Relaxed structures: ScFe4Si2

One point defect at a time was put into ScFe4Si2: Fe-on-Si antisite; Sc vacancy; Fe vacancy. The perfect cell has 28 atoms. Its lattice was held, and the atoms relaxed.

ScFe4Si2 (P42/mnm), spin-polarized, relaxed in r2SCAN (doubtful):
{"group": "P4_2/mnm", "cell": {"a": 7.359, "c": 3.503}, "sites": [["Fe", "8i", 0.083, 0.3417, 0.5], ["Sc", "2a", 0, 0, 0], ["Si", "4f", 0.2135, 0.7865, 0.5]]}

A neutral Fe-on-Si antisite in ScFe4Si2 (P42/mnm), 28-atom cell, spin-polarized, relaxed in PBEsol:
{"group": "Imm2", "cell": {"a": 7.409, "b": 9.609, "c": 9.609}, "sites": [["Fe", "2a", 0, 0, 0.2716], ["Fe", "4d", 0, 0.2166, 0.3667], ["Fe", "4d", 0, 0.2198, 0.6314], ["Fe", "4d", 0, 0.2759, 0.1318], ["Fe", "4d", 0, 0.2771, 0.8684], ["Fe", "8e", 0.2494, 0.3685, 0.2779], ["Fe", "8e", 0.25, 0.3695, 0.724], ["Sc", "2a", 0, 0, 0.0065], ["Sc", "2b", 0, 0.5, 0.5004], ["Sc", "4c", 0.241, 0, 0.4978], ["Si", "2a", 0, 0, 0.7209], ["Si", "2b", 0, 0.5, 0.214], ["Si", "2b", 0, 0.5, 0.7842], ["Si", "8e", 0.249, 0.2834, 0.5006]]}

A neutral Fe-on-Si antisite in ScFe4Si2 (P42/mnm), 28-atom cell, spin-polarized, relaxed in r2SCAN (doubtful):
{"group": "Imm2", "cell": {"a": 7.007, "b": 10.407, "c": 10.407}, "sites": [["Fe", "2a", 0, 0, 0.2741], ["Fe", "4d", 0, 0.2097, 0.6271], ["Fe", "4d", 0, 0.2111, 0.3717], ["Fe", "4d", 0, 0.2784, 0.1362], ["Fe", "4d", 0, 0.2858, 0.874], ["Fe", "8e", 0.2364, 0.3701, 0.7113], ["Fe", "8e", 0.2495, 0.1292, 0.7876], ["Sc", "2a", 0, 0, 0.9979], ["Sc", "2b", 0, 0.5, 0.4957], ["Sc", "4c", 0.2449, 0, 0.4985], ["Si", "2a", 0, 0, 0.7141], ["Si", "2b", 0, 0.5, 0.2105], ["Si", "2b", 0, 0.5, 0.7966], ["Si", "8e", 0.2494, 0.2877, 0.5001]]}

A neutral Sc vacancy in ScFe4Si2 (P42/mnm), 28-atom cell, spin-polarized, relaxed in PBEsol:
{"group": "Immm", "cell": {"a": 7.409, "b": 9.609, "c": 9.609}, "sites": [["Fe", "8l", 0, 0.2183, 0.3705], ["Fe", "8l", 0, 0.2735, 0.1321], ["Fe", "16o", 0.2452, 0.3678, 0.2742], ["Sc", "2b", 0, 0.5, 0.5], ["Sc", "4f", 0.2309, 0, 0.5], ["Si", "4i", 0, 0, 0.2536], ["Si", "4j", 0, 0.5, 0.2089], ["Si", "8n", 0.2451, 0.2069, 0]]}

A neutral Sc vacancy in ScFe4Si2 (P42/mnm), 28-atom cell, spin-polarized, relaxed in r2SCAN (doubtful):
{"group": "Immm", "cell": {"a": 7.007, "b": 10.407, "c": 10.407}, "sites": [["Fe", "8l", 0, 0.129, 0.2878], ["Fe", "8l", 0, 0.3728, 0.213], ["Fe", "16o", 0.2466, 0.2136, 0.131], ["Sc", "2b", 0, 0.5, 0.5], ["Sc", "4f", 0.2475, 0, 0.5], ["Si", "4g", 0, 0.2891, 0], ["Si", "4h", 0, 0.2168, 0.5], ["Si", "8m", 0.2446, 0, 0.2078]]}

A neutral Fe vacancy in ScFe4Si2 (P42/mnm), 28-atom cell, spin-polarized, relaxed in PBEsol:
27
Lattice="0 0 7.409 6.7943 0 3.7045 0 6.7943 3.7045" pbc="T T T"
Fe 2.379 0.592 1.819
Fe 0.643 2.44 1.878
Fe 4.065 1.005 3.705
Si 1.97 1.887 3.705
Fe 1.043 3.991 3.705
Sc 0.033 6.732 3.705
Fe 0.643 2.44 5.531
Sc 3.426 3.371 5.521
Fe 2.379 0.592 5.59
Si 5.361 1.473 5.558
Si 1.453 5.21 5.658
Fe 3.967 1.042 7.409
Si 1.839 2.015 7.409
Fe 5.754 2.827 7.409
Si 4.78 4.905 7.409
Fe 2.754 5.863 7.409
Sc 0.009 6.788 7.409
Fe 6.128 4.38 9.235
Si 1.453 5.21 9.16
Si 5.361 1.473 9.26
Sc 3.426 3.371 9.297
Fe 4.395 6.202 9.276
Fe 5.94 2.825 11.114
Si 4.858 4.885 11.114
Fe 2.75 5.806 11.114
Fe 6.128 4.38 12.992
Fe 4.395 6.202 12.951

A neutral Fe vacancy in ScFe4Si2 (P42/mnm), 28-atom cell, spin-polarized, relaxed in r2SCAN (doubtful):
27
Lattice="0 0 7.0068 7.3592 0 3.5034 0 7.3592 3.5034" pbc="T T T"
Fe 2.45 0.602 1.602
Fe 0.593 2.533 1.973
Fe 4.373 1.123 3.503
Si 2.236 1.991 3.503
Fe 1.272 4.276 3.503
Sc 0.018 7.329 3.503
Fe 0.593 2.533 5.034
Sc 3.704 3.65 5.237
Si 5.806 1.599 5.259
Fe 2.45 0.602 5.404
Si 1.587 5.658 5.363
Fe 4.211 1.235 7.007
Si 1.823 2.282 7.007
Fe 6.096 3.117 7.007
Si 5.121 5.339 7.007
Fe 3.038 6.358 7.007
Fe 6.741 4.832 8.63
Si 1.587 5.658 8.651
Si 5.806 1.599 8.755
Sc 3.704 3.65 8.776
Fe 4.863 6.769 8.858
Fe 6.491 3.08 10.51
Si 5.355 5.173 10.51
Fe 3.08 6.141 10.51
Sc 7.351 7.313 10.51
Fe 4.863 6.769 12.162
Fe 6.741 4.832 12.391
